Relaxed structures: TaSi2

In TaSi2, one Ta atom in 9 was replaced by Y or La. All runs used one cell of 27 atoms, in which the atoms and the lattice relaxed.

TaSi2 (P3212), relaxed in HSEsol+SOC:
{"group": "P3_212", "cell": {"a": 4.748, "c": 6.521}, "sites": [["Si", "3a", 0.0157, 0.5079, 0], ["Si", "3a", 0.1747, 0.3495, "1/3"], ["Ta", "3a", 0.333, 0.1665, 0]]}

Y substituting for Ta in TaSi2 (P3212), 1 in 9, relaxed in r2SCAN:
27
Lattice="4.8277 0 -6.6389 -2.416 -4.1676 -6.6405 -2.416 4.1676 -6.6405" pbc="T T T"
Si -1.147 -0.68 -15.567
Ta 1.195 -2.099 -15.492
Si 1.173 0.674 -15.491
Si 2.34 -2.829 -13.253
Si 0.066 -1.336 -13.259
Y -2.418 0.008 -13.281
Ta 2.411 -0.003 -13.271
Si 0.069 1.338 -13.307
Si 2.343 2.832 -13.3
Si 1.236 -3.493 -11.068
Ta -1.229 -2.07 -11.074
Si 1.165 -0.675 -11.054
Ta 1.214 2.068 -11.068
Si -3.688 -0.68 -10.994
Si -1.143 0.683 -10.984
Si -1.276 -3.484 -8.936
Ta 1.199 -2.084 -8.854
Si 3.66 -0.675 -8.864
Si 1.15 0.662 -8.851
Si -1.155 -0.668 -8.845
Ta -1.19 2.097 -8.846
Si -0.001 -1.26 -6.64
Ta 2.414 -0.003 -6.648
Si -0.001 1.263 -6.64
Ta -1.202 -2.084 -4.426
Si 1.152 -0.668 -4.435
Si -1.153 0.662 -4.429

Y substituting for Ta in TaSi2 (P3212), 1 in 9, relaxed in PBEsol:
27
Lattice="4.8038 0 -6.6296 -2.4039 -4.1506 -6.631 -2.4039 4.1506 -6.631" pbc="T T T"
Ta 1.191 -2.089 -15.47
Si -1.15 -0.678 -15.538
Si 1.17 0.673 -15.468
Y -2.405 0.007 -13.262
Ta 2.398 -0.003 -13.253
Si 0.057 1.34 -13.282
Si 2.342 2.812 -13.277
Si 2.34 -2.81 -13.239
Si 0.056 -1.339 -13.245
Si 1.227 -3.477 -11.054
Ta -1.221 -2.063 -11.058
Ta 1.206 2.062 -11.052
Si -3.661 -0.678 -10.985
Si 1.163 -0.673 -11.041
Si -1.147 0.682 -10.977
Si -1.259 -3.469 -8.915
Ta 1.194 -2.075 -8.841
Si -1.155 -0.669 -8.832
Si 3.638 -0.673 -8.849
Si 1.15 0.664 -8.838
Ta -1.186 2.088 -8.834
Si -0.001 -1.268 -6.631
Ta 2.403 -0.003 -6.637
Si -0.001 1.27 -6.631
Ta -1.197 -2.075 -4.42
Si 1.153 -0.669 -4.429
Si -1.153 0.664 -4.423

Y substituting for Ta in TaSi2 (P3212), 1 in 9, relaxed in HSEsol+SOC:
27
Lattice="4.7935 0 -6.5958 -2.3989 -4.1402 -6.5974 -2.3989 4.1402 -6.5974" pbc="T T T"
Si -1.147 -0.677 -15.46
Ta 1.186 -2.085 -15.392
Si 1.166 0.67 -15.391
Si 2.332 -2.812 -13.171
Si 0.057 -1.326 -13.177
Y -2.4 0.009 -13.194
Ta 2.393 -0.003 -13.184
Si 0.06 1.328 -13.216
Si 2.335 2.814 -13.21
Si 1.226 -3.47 -10.996
Ta -1.221 -2.057 -11.001
Si 1.157 -0.671 -10.983
Ta 1.206 2.055 -10.995
Si -3.653 -0.677 -10.928
Si -1.143 0.68 -10.919
Si -1.259 -3.46 -8.872
Ta 1.19 -2.071 -8.795
Si -1.15 -0.665 -8.788
Si 3.633 -0.671 -8.807
Si 1.144 0.66 -8.794
Ta -1.181 2.083 -8.79
Si -0.001 -1.26 -6.597
Ta 2.398 -0.003 -6.605
Si -0.001 1.263 -6.597
Ta -1.193 -2.071 -4.398
Si 1.147 -0.665 -4.406
Si -1.147 0.66 -4.4

Y substituting for Ta in TaSi2 (P3212), 1 in 9, relaxed in HSE06:
27
Lattice="4.8241 0 -6.6258 -2.4145 -4.1659 -6.6275 -2.4145 4.1659 -6.6275" pbc="T T T"
Ta 1.192 -2.099 -15.461
Si -1.155 -0.681 -15.534
Si 1.173 0.674 -15.462
Y -2.416 0.01 -13.254
Si 0.063 1.333 -13.278
Si 2.347 2.834 -13.272
Si 2.344 -2.832 -13.229
Si 0.059 -1.332 -13.235
Ta 2.408 -0.003 -13.244
Ta -1.231 -2.068 -11.052
Si 1.234 -3.492 -11.046
Si -3.677 -0.681 -10.975
Si 1.163 -0.675 -11.031
Si -1.149 0.684 -10.965
Ta 1.215 2.067 -11.046
Si -1.269 -3.482 -8.916
Ta 1.196 -2.084 -8.834
Si -1.156 -0.668 -8.828
Si 3.658 -0.675 -8.848
Si 1.151 0.663 -8.834
Ta -1.187 2.097 -8.829
Si -0.002 -1.264 -6.627
Ta 2.413 -0.003 -6.636
Si -0.002 1.268 -6.627
Ta -1.2 -2.084 -4.42
Si 1.153 -0.668 -4.425
Si -1.154 0.663 -4.42

La substituting for Ta in TaSi2 (P3212), 1 in 9, relaxed in r2SCAN:
27
Lattice="4.8526 0 -6.7074 -2.4328 -4.1957 -6.7121 -2.4328 4.1957 -6.7121" pbc="T T T"
Si -1.158 -0.693 -15.803
Ta 1.198 -2.127 -15.64
Si 1.193 0.686 -15.645
Si 0.118 1.395 -13.492
Si 2.293 2.808 -13.477
Si 0.118 -1.388 -13.364
La -2.437 0.012 -13.423
Ta 2.418 -0.003 -13.409
Si 2.294 -2.801 -13.348
Si 1.218 -3.51 -11.196
Ta -1.253 -2.077 -11.191
Si 1.176 -0.673 -11.166
Ta 1.214 2.069 -11.201
Si -3.716 -0.693 -11.042
Si -1.154 0.684 -11.028
Si -1.288 -3.512 -9.105
Ta 1.199 -2.092 -8.971
Si 3.668 -0.673 -8.963
Si -1.166 -0.686 -8.922
Si 1.156 0.671 -8.942
Ta -1.189 2.119 -8.942
Si -0.004 -1.228 -6.711
Ta 2.426 -0.003 -6.72
Si -0.004 1.234 -6.711
Ta -1.208 -2.092 -4.45
Si 1.157 -0.686 -4.499
Si -1.164 0.671 -4.479

La substituting for Ta in TaSi2 (P3212), 1 in 9, relaxed in PBEsol:
27
Lattice="4.8266 0 -6.6925 -2.4187 -4.1772 -6.6964 -2.4187 4.1772 -6.6964" pbc="T T T"
Si -1.155 -0.69 -15.753
Ta 1.194 -2.115 -15.606
Si 1.189 0.683 -15.608
La -2.422 0.011 -13.392
Ta 2.404 -0.003 -13.379
Si 0.101 1.392 -13.448
Si 2.298 2.792 -13.435
Si 2.299 -2.786 -13.331
Si 0.103 -1.385 -13.344
Si 1.212 -3.494 -11.171
Ta -1.242 -2.067 -11.166
Ta 1.207 2.062 -11.173
Si 1.174 -0.672 -11.143
Si -3.689 -0.69 -11.03
Si -1.154 0.684 -11.016
Si -1.272 -3.493 -9.07
Ta 1.194 -2.085 -8.947
Si -1.166 -0.686 -8.902
Si 3.645 -0.672 -8.94
Si 1.156 0.672 -8.921
Ta -1.183 2.11 -8.92
Si -0.004 -1.237 -6.695
Ta 2.416 -0.003 -6.704
Si -0.004 1.241 -6.695
Si 1.159 -0.686 -4.488
Si -1.163 0.672 -4.469
Ta -1.201 -2.085 -4.443

La substituting for Ta in TaSi2 (P3212), 1 in 9, relaxed in HSEsol+SOC:
27
Lattice="4.8196 0 -6.6602 -2.4143 -4.1665 -6.6635 -2.4143 4.1665 -6.6635" pbc="T T T"
Si -1.152 -0.691 -15.677
Ta 1.191 -2.111 -15.531
Si 1.188 0.68 -15.534
Si 0.108 1.379 -13.386
Si 2.294 2.795 -13.369
Si 2.291 -2.788 -13.263
Si 0.105 -1.371 -13.279
La -2.417 0.014 -13.326
Ta 2.403 -0.003 -13.312
Si 1.212 -3.486 -11.114
Ta -1.241 -2.063 -11.111
Si 1.17 -0.669 -11.087
Ta 1.209 2.056 -11.118
Si -3.683 -0.691 -10.975
Si -1.148 0.682 -10.958
Si -1.272 -3.485 -9.03
Ta 1.192 -2.078 -8.904
Si -1.16 -0.683 -8.86
Si 3.644 -0.669 -8.898
Si 1.151 0.668 -8.879
Ta -1.18 2.103 -8.877
Si -0.003 -1.229 -6.662
Ta 2.411 -0.003 -6.673
Si -0.003 1.237 -6.662
Si 1.154 -0.683 -4.465
Ta -1.198 -2.078 -4.421
Si -1.157 0.668 -4.446

La substituting for Ta in TaSi2 (P3212), 1 in 9, relaxed in HSE06:
27
Lattice="4.8507 0 -6.6892 -2.4317 -4.1926 -6.6938 -2.4317 4.1926 -6.6938" pbc="T T T"
Si -1.164 -0.695 -15.752
Ta 1.194 -2.125 -15.599
Si 1.194 0.685 -15.604
La -2.436 0.014 -13.386
Ta 2.417 -0.004 -13.371
Si 0.108 1.383 -13.448
Si 2.304 2.815 -13.432
Si 2.302 -2.809 -13.32
Si 0.107 -1.377 -13.335
Si 1.217 -3.508 -11.164
Ta -1.253 -2.075 -11.161
Ta 1.216 2.068 -11.169
Si 1.175 -0.673 -11.135
Si -3.708 -0.695 -11.02
Si -1.157 0.686 -11.005
Si -1.284 -3.507 -9.073
Ta 1.198 -2.091 -8.943
Si -1.167 -0.686 -8.9
Si 3.667 -0.673 -8.939
Si 1.157 0.672 -8.919
Ta -1.187 2.117 -8.918
Si -0.004 -1.234 -6.692
Ta 2.425 -0.004 -6.703
Si -0.004 1.242 -6.692
Si 1.159 -0.686 -4.484
Si -1.165 0.672 -4.466
Ta -1.206 -2.091 -4.442
